Crystal record: Pt8SiGe3 (P4/mmm)

Pt8SiGe3 was built from Pt2Si (I4/mmm) by replacing 75% of the Si by Ge in an ordered pattern.

PBE: plane-wave DFT, gave the structure
PET-OMAD-S: machine-learned potential, relaxed for itself
r2SCAN+D3(BJ)-ATM: meta-GGA DFT, relaxed for itself

Computing times, on virtual CPUs of a shared Intel Xeon (Granite Rapids) server
Method | k-points | One run
PBE | 6×6×5 | 94 s on 1 CPU
r2SCAN+D3(BJ)-ATM | 6×6×5 | 42 s on 1 CPU
PET-OMAD-S | n/a | under 1 s on 1 CPU
One run is the wall time to compute the 12-atom cell from scratch, at fixed geometry with those k-points, plus any analysis of its bands, orbitals and charges, which differs between methods.

The density of states is a broadened average over interpolated bands, and can be 20% or more from the value at the Fermi level itself. PBE: This metal's shear constants change too much with the k-mesh or smearing to give.

The crystal is tetragonal, P4/mmm (No. 123), with a = 5.657 Å, c = 6.282 Å. Its sites are Ge 1a (0, 0, 0), 2e (0, 1/2, 1/2); Si 1c (1/2, 1/2, 0); Pt 8r (0.253, 0.253, 0.244).

Property | Method and value
Formation energy (eV/atom) | PBE gives −0.473, PET-OMAD-S gives −0.486, r2SCAN+D3(BJ)-ATM gives −0.516
Volume per atom (Å³) | PBE gives 16.76, PET-OMAD-S gives 16.12, r2SCAN+D3(BJ)-ATM gives 16.20
Bulk modulus (GPa) | PBE gives 184, PET-OMAD-S gives 196
Density of states within 0.4 eV of E_F (states/eV per atom) | PBE gives 0.28, r2SCAN+D3(BJ)-ATM gives 0.25

It has no band gap in PBE, and the states at the Fermi level are mainly Pt d and Ge p.

At 0 K, PBE finds no imaginary vibration at the zone centre.